Relaxed structures: BaSrTi2O6

In BaSrTi2O6, a fraction x of the Ti atoms was replaced by Zr. Every composition used one cell of 10 atoms with 2 of these sites, and the atoms and the lattice relaxed.

BaSrZr2O6 (Amm2), unstable to distortion according to a learned potential, relaxed in PBE (GPAW) (doubtful):
{"group": "Amm2", "cell": {"a": 4.203, "b": 8.327, "c": 8.406}, "sites": [["Ba", "2b", 0.5, 0, 0.4631], ["O", "2a", 0, 0, 0.2475], ["O", "2a", 0, 0, 0.6921], ["O", "4d", 0, 0.2168, 0.9661], ["O", "4e", 0.5, 0.2448, 0.7205], ["Sr", "2b", 0.5, 0, 0.9424], ["Zr", "4d", 0, 0.2476, 0.2108]]}
